Relaxed structures: Ca2Cu3AlGe4

One point defect at a time was put into Ca2Cu3AlGe4: Ge-on-Cu antisite (8-fold site); Cu-on-Ge antisite (site 1 of 3); N interstitial. The perfect cell has 30 atoms. Its lattice was held, and the atoms relaxed.

A neutral Ge-on-Cu antisite (8-fold site) in Ca2Cu3AlGe4 (P-4m2), 30-atom cell, relaxed in r2SCAN (doubtful: the result may have an error that comes from the set-up or the analysis):
{"group": "C222", "cell": {"a": 5.729, "b": 17.186, "c": 10.768}, "sites": [["Al", "2b", 0, 0.5, 0], ["Al", "4g", 0, 0.1749, 0], ["Ca", "4k", 0.25, 0.25, 0.7381], ["Ca", "8l", 0.2489, 0.4152, 0.2616], ["Cu", "4g", 0, 0.3335, 0], ["Cu", "4k", 0.25, 0.25, 0.3698], ["Cu", "8l", 0.2479, 0.0818, 0.6349], ["Ge", "2a", 0, 0, 0], ["Ge", "2c", 0, 0.5, 0.5], ["Ge", "2d", 0, 0, 0.5], ["Ge", "4h", 0, 0.1654, 0.5], ["Ge", "4h", 0, 0.335, 0.5], ["Ge", "4k", 0.25, 0.25, 0.1486], ["Ge", "8l", 0.2476, 0.4138, 0.8568]]}

A neutral Ge-on-Cu antisite (8-fold site) in Ca2Cu3AlGe4 (P-4m2), 30-atom cell, relaxed in PBEsol (doubtful: the result may have an error that comes from the set-up or the analysis):
{"group": "C222", "cell": {"a": 5.687, "b": 17.06, "c": 10.73}, "sites": [["Al", "2b", 0, 0.5, 0], ["Al", "4g", 0, 0.1744, 0], ["Ca", "4k", 0.25, 0.25, 0.7387], ["Ca", "8l", 0.2498, 0.4156, 0.261], ["Cu", "4g", 0, 0.3329, 0], ["Cu", "4k", 0.25, 0.25, 0.3692], ["Cu", "8l", 0.2484, 0.082, 0.6351], ["Ge", "2a", 0, 0, 0], ["Ge", "2c", 0, 0.5, 0.5], ["Ge", "2d", 0, 0, 0.5], ["Ge", "4h", 0, 0.1656, 0.5], ["Ge", "4h", 0, 0.3348, 0.5], ["Ge", "4k", 0.25, 0.25, 0.1496], ["Ge", "8l", 0.245, 0.4129, 0.8552]]}

A neutral Cu-on-Ge antisite (site 1 of 3) in Ca2Cu3AlGe4 (P-4m2), 30-atom cell, relaxed in r2SCAN (doubtful: the result may have an error that comes from the set-up or the analysis):
{"group": "C222", "cell": {"a": 5.729, "b": 17.186, "c": 10.768}, "sites": [["Al", "2a", 0, 0, 0], ["Al", "4g", 0, 0.3326, 0], ["Ca", "4k", 0.25, 0.25, 0.2578], ["Ca", "8l", 0.2489, 0.0834, 0.743], ["Cu", "2b", 0, 0.5, 0], ["Cu", "2d", 0, 0, 0.5], ["Cu", "4g", 0, 0.1667, 0], ["Cu", "4k", 0.25, 0.25, 0.6311], ["Cu", "8l", 0.241, 0.4163, 0.365], ["Ge", "2c", 0, 0.5, 0.5], ["Ge", "4h", 0, 0.1589, 0.5], ["Ge", "4h", 0, 0.332, 0.5], ["Ge", "4k", 0.25, 0.25, 0.8558], ["Ge", "8l", 0.2495, 0.4169, 0.1431]]}

A neutral Cu-on-Ge antisite (site 1 of 3) in Ca2Cu3AlGe4 (P-4m2), 30-atom cell, relaxed in PBEsol (doubtful: the result may have an error that comes from the set-up or the analysis):
{"group": "C222", "cell": {"a": 5.687, "b": 17.06, "c": 10.73}, "sites": [["Al", "2a", 0, 0, 0], ["Al", "4g", 0, 0.3325, 0], ["Ca", "4k", 0.25, 0.25, 0.2573], ["Ca", "8l", 0.2483, 0.0833, 0.7434], ["Cu", "2b", 0, 0.5, 0], ["Cu", "2d", 0, 0, 0.5], ["Cu", "4g", 0, 0.1668, 0], ["Cu", "4k", 0.25, 0.25, 0.6314], ["Cu", "8l", 0.241, 0.4165, 0.3645], ["Ge", "2c", 0, 0.5, 0.5], ["Ge", "4h", 0, 0.1587, 0.5], ["Ge", "4h", 0, 0.332, 0.5], ["Ge", "4k", 0.25, 0.25, 0.8545], ["Ge", "8l", 0.2492, 0.4168, 0.1439]]}

A neutral N interstitial in Ca2Cu3AlGe4 (P-4m2), 30-atom cell, relaxed in r2SCAN:
31
Lattice="4.0508 4.0508 0 4.0508 -8.1015 0 0 0 -10.7679" pbc="T T T"
N 5.259 -1.114 -9.724
Ge 6.089 -4.215 -9.245
Ge 1.977 -0.031 -9.247
Ge 2.343 -3.854 -9.149
Ca 4.065 -6.14 -8.014
Ca 4.072 2.003 -8.02
Ca 4.15 -1.962 -7.944
Cu 6.121 -4.083 -6.867
Cu 2.061 0.001 -6.868
Cu 2.127 -3.974 -6.771
Ge 4.134 -4.11 -5.39
Ge 2.021 -1.975 -5.383
Ge 6.112 -2.039 -5.433
Ge 0.029 -0.052 -5.411
Ge 4.088 -0.011 -5.42
Ge 2.037 2.001 -5.406
Cu 4.058 -6.148 -3.963
Cu 4.065 -2.066 -4.026
Cu 4.045 1.982 -3.946
Ca 6.084 -0.042 -2.862
Ca 6.086 -4.114 -2.812
Ca 2.031 -0.037 -2.802
Ge 4.05 -2.081 -1.684
Ge 4.027 -6.092 -1.562
Ge 4.068 1.96 -1.544
Cu 4.15 -4.064 -0.103
Al 6.022 -2.282 -0.117
Al 2.078 -1.976 -0.095
Cu 3.962 -0.076 -0.101
Cu 8.089 -4.054 -0.027
Al 2.023 1.933 -0.047

A neutral N interstitial in Ca2Cu3AlGe4 (P-4m2), 30-atom cell, relaxed in PBEsol:
31
Lattice="4.021 4.021 0 4.021 -8.0421 0 0 0 -10.7298" pbc="T T T"
N 5.151 -1.089 -9.688
Ge 6.053 -4.17 -9.2
Ge 1.953 -0.035 -9.21
Ge 2.337 -3.848 -9.112
Ca 4.049 -6.097 -7.976
Ca 4.046 1.972 -8.005
Ca 4.114 -1.962 -7.899
Cu 2.047 -0.01 -6.851
Cu 6.079 -4.059 -6.844
Cu 2.112 -3.965 -6.754
Ge 4.105 -4.074 -5.366
Ge 2.012 -1.973 -5.365
Ge 6.075 -2.032 -5.409
Ge 0.031 -0.048 -5.393
Ge 4.058 -0.007 -5.401
Ge 2.028 1.978 -5.388
Cu 4.041 -2.044 -4.006
Cu 4.036 -6.098 -3.945
Cu 4.019 1.976 -3.933
Ca 6.042 -0.038 -2.852
Ca 6.043 -4.076 -2.792
Ca 2.019 -0.036 -2.786
Ge 4.025 -2.059 -1.681
Ge 4.002 -6.044 -1.572
Ge 4.037 1.954 -1.557
Cu 4.111 -4.044 -0.104
Al 5.989 -2.242 -0.105
Al 2.061 -1.975 -0.094
Cu 3.918 -0.05 -0.114
Cu 8.028 -4.028 -0.036
Al 2.009 1.929 -0.048
